Relaxed structures: InGaSb2

In InGaSb2, one Ga atom in 8 was replaced by Al, Si or Cd. All runs used one cell of 32 atoms, in which the atoms and the lattice relaxed.

Al substituting for Ga in InGaSb2 (P-4m2), 1 in 8, relaxed in PBEsol (VASP):
{"group": "I-42m", "cell": {"a": 12.62, "c": 12.697}, "sites": [["Al", "2a", 0, 0, 0], ["Ga", "2b", 0, 0, 0.5], ["Ga", "4c", 0, 0.5, 0], ["Ga", "8i", 0.2494, 0.2494, 0.5], ["In", "16j", 0.0001, 0.2502, 0.25], ["Sb", "8i", 0.1247, 0.1247, 0.6167], ["Sb", "8i", 0.1258, 0.1258, 0.1167], ["Sb", "16j", 0.1249, 0.375, 0.3837]]}

Si substituting for Ga in InGaSb2 (P-4m2), 1 in 8, relaxed in PBEsol (VASP):
{"group": "I-42m", "cell": {"a": 12.643, "c": 12.691}, "sites": [["Ga", "2b", 0, 0, 0.5], ["Ga", "4c", 0, 0.5, 0], ["Ga", "8i", 0.2496, 0.2496, 0.9972], ["In", "16j", 0.0021, 0.2494, 0.7502], ["Sb", "8i", 0.1237, 0.1237, 0.1151], ["Sb", "8i", 0.1259, 0.1259, 0.6152], ["Sb", "16j", 0.1242, 0.3744, 0.3826], ["Si", "2a", 0, 0, 0]]}

Cd substituting for Ga in InGaSb2 (P-4m2), 1 in 8, relaxed in PBEsol (VASP):
{"group": "I-42m", "cell": {"a": 12.652, "c": 12.704}, "sites": [["Cd", "2a", 0, 0, 0], ["Ga", "2b", 0, 0, 0.5], ["Ga", "4c", 0, 0.5, 0], ["Ga", "8i", 0.2475, 0.2475, 0.5026], ["In", "16j", 0.0019, 0.2514, 0.2503], ["Sb", "8i", 0.1231, 0.1231, 0.6184], ["Sb", "8i", 0.13, 0.13, 0.1193], ["Sb", "16j", 0.1243, 0.3743, 0.8848]]}
